Crystal record: Li4MgZnSiGeO8 (Pm)

Li4MgZnSiGeO8 was modelled from Li2CdGeO4 (Pmn21) by replacing 50% of the Ge by Si in an ordered pattern, then replacing Cd by Mg, then replacing 50% of the Mg by Zn in an ordered pattern.

PBEsol: plane-wave DFT (our DFT code), gave the structure
HSE06: hybrid DFT (our DFT code), at the PBEsol geometry
SevenNet-0: machine-learned potential, relaxed for itself

Computing times, on virtual CPUs of a shared Intel Xeon (Granite Rapids) server
Method | k-points | One run
PBEsol (our DFT code) | 5×4×4 | 99 s on 1 CPU
r2SCAN+D3(BJ) (VASP) | 5×4×4 | not given
HSE06 (our DFT code) | 3×2×3 | 2.6 min on 1 CPU
SevenNet-0 | n/a | under 1 s on 1 CPU
One run is the wall time to compute the 16-atom cell from scratch, at fixed geometry with those k-points, plus any analysis of its bands, orbitals and charges, which differs between methods.

data_Li4MgZnSiGeO8
_symmetry_space_group_name_H-M 'Pm'
_symmetry_Int_Tables_number 6
_cell_length_a 4.968
_cell_length_b 6.182
_cell_length_c 5.441
_cell_angle_alpha 90
_cell_angle_beta 90.11
_cell_angle_gamma 90
loop_
_atom_site_label
_atom_site_fract_x
_atom_site_fract_y
_atom_site_fract_z
Li1 0.9915 0.2474 0.332
Li2 0.4881 0.2449 0.6649
O1 0.5922 0 0.8846
O2 0.1523 0 0.1706
O3 0.0924 0.5 0.1372
O4 0.627 0.5 0.8266
O5 0.095 0.2655 0.6733
O6 0.5933 0.2182 0.3164
Si1 0.4826 0 0.1706
Ge1 0.9836 0.5 0.8263
Zn1 0.49 0.5 0.1678
Mg1 0.9884 0 0.843

Li has 4 O at 1.93 to 2.00 Å; Mg has 4 O at 1.96 to 1.98 Å; Zn has 4 O at 1.98 to 1.99 Å.

Property | PBEsol | HSE06 | SevenNet-0
Band gap (eV) | 3.77 | 5.72 | n/a
Formation energy (eV/atom) | −2.280 | n/a | −2.267
Volume per atom (Å³) | 10.45 | n/a | 10.88
Bulk modulus (GPa) | 92 | n/a | 83
Harmonic-mean electron mass (m_e) | 0.444 | n/a | n/a
Shear modulus (GPa) | 46 | n/a | 41

In PBEsol the gap is nearly direct; the valence edge is mainly O p.

At 0 K, PBEsol finds no imaginary vibration at the zone centre.